Relaxed structures: Ti2STe3

In Ti2STe3, one Te atom in 12 (site 2 of 3) was replaced by Sb or Bi. All runs used one cell of 24 atoms, in which the atoms and the lattice relaxed.

Ti2STe3 (Pm), relaxed in r2SCAN+D3(BJ):
{"group": "Pm", "cell": {"a": 6.358, "b": 3.674, "c": 6.551, "beta": 90.97}, "sites": [["S", "1b", 0.8424, 0.5, 0.8111], ["Te", "1a", 0.3413, 0, 0.7483], ["Te", "1a", 0.6844, 0, 0.2836], ["Te", "1b", 0.1834, 0.5, 0.2666], ["Ti", "1a", 0.9981, 0, 0.9967], ["Ti", "1b", 0.5252, 0.5, 0.0059]]}

Ti2STe3 (Pm), relaxed in rVV10:
{"group": "Pm", "cell": {"a": 6.434, "b": 3.724, "c": 6.579, "beta": 91.13}, "sites": [["S", "1b", 0.8418, 0.5, 0.8091], ["Te", "1a", 0.3408, 0, 0.7458], ["Te", "1a", 0.6852, 0, 0.288], ["Te", "1b", 0.1837, 0.5, 0.2689], ["Ti", "1a", 0.9967, 0, 0.9947], ["Ti", "1b", 0.5266, 0.5, 0.0057]]}

Sb substituting for Te (site 2 of 3) in Ti2STe3 (Pm), 1 in 12, relaxed in r2SCAN+D3(BJ):
24
Lattice="-6.3083 0 -6.4508 6.4465 0 -6.4626 -6.3774 -7.3132 0.0059" pbc="T T T"
Te -5.091 -5.491 -11.161
Te -1.904 -3.643 -11.052
Sb 2.261 0 -8.152
Te -4.114 -3.676 -8.091
Te -4.098 0 -8.086
S -7.297 -5.475 -7.693
S -0.92 -5.497 -7.7
S -0.919 -1.838 -7.699
Ti 0.046 -3.667 -6.481
Ti -6.331 -3.646 -6.475
Ti 0.087 0 -6.498
Ti -9.318 -5.481 -6.4
Ti -2.966 -5.508 -6.421
Ti -2.941 -1.832 -6.406
Ti 3.412 -1.806 -6.426
Te -5.169 -5.485 -4.715
Te -5.161 -1.823 -4.704
Te 1.209 -1.828 -4.72
Te -1.973 -3.67 -4.595
Te -1.976 0 -4.585
Te 4.413 0 -4.596
Te -4.183 -3.637 -1.634
S -0.989 -1.817 -1.244
Ti -0.006 0 -0.019

Sb substituting for Te (site 2 of 3) in Ti2STe3 (Pm), 1 in 12, relaxed in rVV10:
24
Lattice="-6.3779 0 -6.494 6.5378 0 -6.5256 -6.4578 -7.4212 0.0158" pbc="T T T"
Te -5.135 -5.573 -11.239
Te -1.906 -3.698 -11.121
Te -4.157 -3.728 -8.159
Te -4.144 0 -8.156
Sb 2.297 0 -8.23
S -0.923 -5.576 -7.768
S -0.921 -1.862 -7.765
S -7.379 -5.559 -7.749
Ti 0.089 0 -6.557
Ti -2.983 -5.585 -6.468
Ti -6.411 -3.702 -6.531
Ti 0.047 -3.719 -6.546
Ti -2.961 -1.857 -6.457
Ti 3.475 -1.836 -6.484
Ti -9.418 -5.564 -6.441
Te 1.238 -1.855 -4.753
Te -5.22 -5.566 -4.738
Te -5.215 -1.848 -4.729
Te -1.986 -3.723 -4.611
Te -1.99 0 -4.6
Te 4.479 0 -4.623
Te -4.237 -3.693 -1.649
S -1.003 -1.845 -1.258
Ti -0.018 0 -0.032

Bi substituting for Te (site 2 of 3) in Ti2STe3 (Pm), 1 in 12, relaxed in r2SCAN+D3(BJ):
24
Lattice="-6.3232 0 -6.4978 6.4575 0 -6.5057 -6.3904 -7.2992 0.004" pbc="T T T"
Te -5.105 -5.475 -11.262
Te -1.909 -3.649 -11.132
Bi 2.256 0 -8.295
Te -4.124 -3.683 -8.144
Te -4.117 0 -8.145
S -7.312 -5.472 -7.741
S -0.929 -5.483 -7.741
S -0.922 -1.827 -7.745
Ti -9.344 -5.473 -6.454
Ti 0.046 -3.652 -6.521
Ti -6.344 -3.647 -6.517
Ti -2.953 -1.826 -6.458
Ti 0.059 0 -6.51
Ti -2.952 -5.474 -6.433
Ti 3.439 -1.825 -6.437
Te -5.176 -5.476 -4.753
Te -5.172 -1.824 -4.76
Te 1.214 -1.823 -4.757
Te -1.976 -3.65 -4.63
Te -1.992 0 -4.629
Te 4.421 0 -4.628
Te -4.191 -3.617 -1.642
S -0.996 -1.816 -1.239
Ti -0.006 0 -0.017

Bi substituting for Te (site 2 of 3) in Ti2STe3 (Pm), 1 in 12, relaxed in rVV10:
24
Lattice="-6.3915 0 -6.5297 6.5515 0 -6.5613 -6.4715 -7.4085 0.0158" pbc="T T T"
Te -5.144 -5.559 -11.321
Te -1.904 -3.707 -11.179
Bi 2.292 0 -8.367
Te -4.167 -3.734 -8.202
Te -4.163 0 -8.205
S -7.394 -5.558 -7.786
S -0.93 -5.56 -7.8
S -0.923 -1.851 -7.802
Ti -6.423 -3.708 -6.56
Ti 0.049 -3.7 -6.576
Ti 0.052 0 -6.555
Ti -9.444 -5.557 -6.483
Ti -2.961 -5.544 -6.467
Ti -2.973 -1.851 -6.499
Ti 3.511 -1.865 -6.483
Te -5.224 -5.559 -4.769
Te -5.224 -1.85 -4.776
Te 1.248 -1.849 -4.785
Te -1.984 -3.701 -4.634
Te -2.006 0 -4.631
Te 4.489 0 -4.649
Te -4.247 -3.674 -1.657
S -1.01 -1.848 -1.254
Ti -0.021 0 -0.031
